InSb3SeTe5 (R3m)

InSb3SeTe5 was derived from BiSb3SeTe5 (R3m; itself made from BiSb3Te6 by substitution) by replacing Bi by In.

How was it computed?
We optimised the atoms and lattice with plane-wave r2SCAN+D3(BJ) in our DFT code, keeping the symmetry. We then ran the hybrid HSE06+D3(BJ) (VASP) and optB88-vdW (VASP) on the result. For comparison we relaxed it with rVV10 (our DFT code).

Computing times, on virtual CPUs of a shared AMD EPYC server
Method | k-points | One run
r2SCAN+D3(BJ) (our DFT code) | 8×8×8 | 2.8 min on 2 CPUs
rVV10 (our DFT code) | 8×8×8 | 84 s on 2 CPUs
optB88-vdW (VASP) | 8×8×8 | not given
r2SCAN+D3(BJ)-ATM (our DFT code) | 8×8×8 | 87 s on 2 CPUs
HSE06+D3(BJ) (VASP) | 4×4×4 | not given
One run is the wall time to compute the 10-atom cell from scratch, at fixed geometry with those k-points, plus any analysis of its bands, orbitals and charges, which differs between methods. Semilocal runs correct the energies, forces and stresses of HSE06+D3(BJ) (VASP) for a coarse k-mesh, and a single run's time leaves them out.

Spin-orbit coupling is left out of the properties listed below, though the crystal holds Sb and Te. The HSE06+D3(BJ) k-mesh is coarse, which can put its gap about 0.05 eV off. The density of states is a broadened average over interpolated bands, and can be 20% or more from the value at the Fermi level itself.

Where are the atoms?
The crystal is trigonal (R3m). Its primitive cell in extended XYZ format, in Å:
10
Lattice="-4.2321 0 0 2.1161 -3.6651 0 2.1161 1.2217 20.2298" pbc="T T T"
Se -2.116 -1.222 10.04
Sb 0 0 18.249
Sb 0 -2.443 2.012
Sb 0 0 11.823
Te -2.116 -1.222 3.718
Te 0 -2.443 13.521
Te 0 0 6.827
Te 2.116 -1.222 16.525
Te 0 -2.443 20.224
In 0 -2.443 8.324

What does the calculation predict?
Property | Method and value
Band gap (eV) | r2SCAN+D3(BJ) gives 0.15, HSE06+D3(BJ) gives 0.37, rVV10 gives 0.00, optB88-vdW gives 0.05
Formation energy (eV/atom) | r2SCAN+D3(BJ) gives −0.229, rVV10 gives −0.178
Volume per atom (Å³) | r2SCAN+D3(BJ) gives 31.38, rVV10 gives 32.67
Density of states at E_F (states/eV per atom) | rVV10 gives 0.05
Highest phonon at Γ (cm⁻¹) | r2SCAN+D3(BJ) gives 179, rVV10 gives 161

VdW-DF2 in the program VASP disagrees on the volume per atom, giving 36.40 Å³.

What is known of its stability?
At 0 K, r2SCAN+D3(BJ) finds no imaginary vibration at the zone centre.